Relaxed structures: In2O3

Biaxial strain was applied to In2O3 in the (0001) plane. Positive strain is tensile. The atoms and the rest of the lattice relaxed, so that the only stress is the imposed one.

In2O3 (R-3c), -0.8% biaxial strain in the (0001) plane, relaxed in PBEsol (VASP):
{"group": "R-3c", "cell": {"a": 5.474, "c": 14.679}, "sites": [["In", "12c", 0, 0, 0.1433], ["O", "18e", 0, 0.296, 0.75]]}

In2O3 (R-3c), -1.6% biaxial strain in the (0001) plane, relaxed in PBEsol (VASP):
{"group": "R-3c", "cell": {"a": 5.43, "c": 14.808}, "sites": [["In", "12c", 0, 0, 0.144], ["O", "18e", 0, 0.2962, 0.75]]}

In2O3 (R-3c), -2.4% biaxial strain in the (0001) plane, relaxed in PBEsol (VASP):
{"group": "R-3c", "cell": {"a": 5.386, "c": 14.943}, "sites": [["In", "12c", 0, 0, 0.1447], ["O", "18e", 0, 0.2965, 0.25]]}

In2O3 (R-3c), -2.4% biaxial strain in the (0001) plane, other dimensions held, relaxed in PBEsol (VASP):
{"group": "R-3c", "cell": {"a": 5.386, "c": 14.55}, "sites": [["In", "12c", 0, 0, 0.1431], ["O", "18e", 0, 0.2955, 0.25]]}
